Relaxed structures: AuInSeTe

Hydrostatic pressure was applied to AuInSeTe. The atoms and the lattice relaxed at each pressure.

AuInSeTe (P3m1), unstable to distortion according to a learned potential, relaxed in PBE (VASP):
{"group": "P3m1", "cell": {"a": 4.469, "c": 7.335}, "sites": [["Au", "1c", "2/3", "1/3", 0.9372], ["In", "1a", 0, 0, 0.5434], ["Se", "1a", 0, 0, 0.8989], ["Te", "1c", "2/3", "1/3", 0.3606]]}

AuInSeTe (P3m1), at 2 GPa, relaxed in PBE (VASP):
{"group": "P3m1", "cell": {"a": 4.416, "c": 7.168}, "sites": [["Au", "1c", "2/3", "1/3", 0.9419], ["In", "1a", 0, 0, 0.5414], ["Se", "1a", 0, 0, 0.9017], ["Te", "1c", "2/3", "1/3", 0.3551]]}

AuInSeTe (P3m1), at 4 GPa, relaxed in PBE (VASP):
{"group": "P3m1", "cell": {"a": 4.372, "c": 7.056}, "sites": [["Au", "1c", "2/3", "1/3", 0.9417], ["In", "1a", 0, 0, 0.5411], ["Se", "1a", 0, 0, 0.9043], ["Te", "1c", "2/3", "1/3", 0.3529]]}

AuInSeTe (P3m1), at 6 GPa, relaxed in PBE (VASP):
{"group": "P3m1", "cell": {"a": 4.335, "c": 6.959}, "sites": [["Au", "1c", "2/3", "1/3", 0.9397], ["In", "1a", 0, 0, 0.5414], ["Se", "1a", 0, 0, 0.9074], ["Te", "1c", "2/3", "1/3", 0.3516]]}

AuInSeTe (P3m1), at 8 GPa, relaxed in PBE (VASP):
{"group": "P3m1", "cell": {"a": 4.304, "c": 6.864}, "sites": [["Au", "1c", "2/3", "1/3", 0.9361], ["In", "1a", 0, 0, 0.542], ["Se", "1a", 0, 0, 0.9112], ["Te", "1c", "2/3", "1/3", 0.3507]]}
